Tetragonal SnTa2GeO8 from first principles

SnTa2GeO8 was derived from HfZr2TiO8 (P-4m2; itself made from ZrO2 by substitution) by replacing Ti by Ge, then replacing Hf by Sn, then replacing Zr by Ta.

Method
The geometry is from PBEsol (VASP, 520 eV cutoff) under symmetry constraints. Values from the machine-learned potential PET-OMat-S follow a separate relaxation.

Computing times, on virtual CPUs of a shared server
Method | k-points | One run
PBEsol (VASP) | 10×10×3 | 3.7 min on 1 CPU
PET-OMat-S | n/a | under 1 s on 1 CPU
One run is the wall time to compute the 12-atom cell from scratch, at fixed geometry with those k-points, plus any analysis of its bands, orbitals and charges, which differs between methods.

A machine-learned potential finds that this structure, once disturbed, distorts and gains at least 149 meV per atom.

Structure
The crystal is tetragonal (P-4m2). Its primitive cell in fractional coordinates:
a, b, c = 3.507, 3.507, 10.552 Å; α, β, γ = 90°, 90°, 90°
O 0 0.5 0.8971
O 0 0.5 0.1503
O 0.5 0 0.1029
O 0.5 0 0.8497
O 0 0.5 0.3784
O 0 0.5 0.6643
O 0.5 0 0.6216
O 0.5 0 0.3357
Ge 0.5 0.5 0.5
Ta 0 0 0.7447
Ta 0 0 0.2553
Sn 0.5 0.5 0

Properties
Property | PBEsol | PET-OMat-S
Band gap (eV) | 0.17 | n/a
Formation energy (eV/atom) | −2.145 | n/a
Volume per atom (Å³) | 10.81 | 11.43

Stability
At 0 K, PET-OMat-S finds it unstable, with imaginary vibration at the zone centre (down to 153i cm⁻¹).